LaIn2S4 (Cmmm)

LaIn2S4 was modelled from Sc3S4 (Cmmm) by replacing Sc by In, then replacing 33.3% of the In by La in an ordered pattern.

How was it computed?
Structure relaxed by r2SCAN in the program VASP. Relaxed separately: PBEsol (GPAW) and the machine-learned potential PET-OMAD-S.

Computing times, on virtual CPUs of a shared Intel Xeon server
Method | k-points | One run
r2SCAN (VASP) | 6×6×9 | not given
r2SCAN (GPAW) | 6×6×9 | 5.2 min on 8 CPUs
PBEsol (GPAW) | 6×6×9 | 5 min on 2 CPUs
r2SCAN-L (VASP) | 6×6×9 | not given
HSE06 (VASP) | 6×6×8 | not given
PET-OMAD-S | n/a | under 1 s on 1 CPU
One run is the wall time to compute the 7-atom cell from scratch, at fixed geometry with those k-points, plus any analysis of its bands, orbitals and charges, which differs between methods. HSE06 (VASP) takes its exact exchange from every second k-point along each axis.

A machine-learned potential finds that this structure, once disturbed, distorts and gains at least 85 meV per atom. The formation energy's elemental references include the S8 molecule. The density of states is a broadened average over interpolated bands, and can be 20% or more from the value at the Fermi level itself.

Where are the atoms?
The crystal is orthorhombic (Cmmm). Its primitive cell in extended XYZ format, in Å:
7
Lattice="-5.4238 0 3.8771 5.4238 0 3.8771 0 4.1009 0" pbc="T T T"
S 0 2.05 1.974
S 0 2.05 5.78
S -2.559 0 3.877
S 2.559 0 3.877
La 0 0 0
In 2.712 2.05 1.939
In -2.712 2.05 1.939

What does the calculation predict?
Formation energy (eV/atom): r2SCAN gives −1.164, PBEsol gives −0.989, PET-OMAD-S gives −0.931
Volume per atom (Å³): r2SCAN gives 24.64, PBEsol gives 23.74, PET-OMAD-S gives 23.53
Bulk modulus (GPa): PET-OMAD-S gives 49
Density of states within 0.4 eV of E_F (states/eV per atom): r2SCAN gives 0.15, PBEsol gives 0.16

It has no band gap in r2SCAN, and the states at the Fermi level are mainly In s and S p. It has none in HSE06 either.

What is known of its stability?
At 0 K, PET-OMAD-S finds a vibration that is very soft or unstable.